W2SnSe4STe (Cm)

W2SnSe4STe was derived from W2SnS5Te (Cm; itself made from WS2 by substitution) by replacing 80% of the S by Se in an ordered pattern.

Method
r2SCAN+rVV10: meta-GGA DFT (our DFT code), gave the structure
HSE06: hybrid DFT (our DFT code), at the r2SCAN+rVV10 geometry
rVV10: plane-wave DFT (our DFT code), relaxed for itself
LDA: plane-wave DFT (VASP), at the r2SCAN+rVV10 geometry

Computing times, on virtual CPUs of a shared Intel Xeon server
Method | k-points | One run
r2SCAN+rVV10 (our DFT code) | 10×5×10 | 3.2 min on 6 CPUs
rVV10 (our DFT code) | 10×5×10 | 6.4 min on 2 CPUs
LDA (VASP) | 10×5×10 | not given
HSE06 (our DFT code) | 5×3×5 | 3.5 min on 2 CPUs
One run is the wall time to compute the 9-atom cell from scratch, at fixed geometry with those k-points, plus any analysis of its bands, orbitals and charges, which differs between methods.

Spin-orbit coupling is left out of the properties listed below, though the crystal holds Te and W. The formation energy's elemental references include the S8 molecule. The density of states is a broadened average over interpolated bands, and can be 20% or more from the value at the Fermi level itself.

Structure
The crystal is monoclinic (Cm). Its primitive cell in fractional coordinates:
a, b, c = 3.449, 7.35, 9.102 Å; α, β, γ = 109.2°, 100.92°, 90°
Se 0.3953 0.0388 0.7906
Se 0.0327 0.3537 0.0655
Se 0.1442 0.0622 0.2885
Se 0.8471 0.4174 0.6942
S 0.501 0.7528 0.002
Sn 0.6429 0.3357 0.2859
Te 0.7479 0.7272 0.4958
W 0.3624 0.6792 0.7247
W 0.989 0.9765 0.978

Properties
Property | Method and value
Band gap (eV) | r2SCAN+rVV10 gives 0.24, HSE06 gives 0.53, rVV10 gives 0.00, LDA gives 0.07
Formation energy (eV/atom) | r2SCAN+rVV10 gives −0.347, rVV10 gives −0.251
Volume per atom (Å³) | r2SCAN+rVV10 gives 23.72, rVV10 gives 24.43
Density of states within 0.4 eV of E_F (states/eV per atom) | rVV10 gives 0.36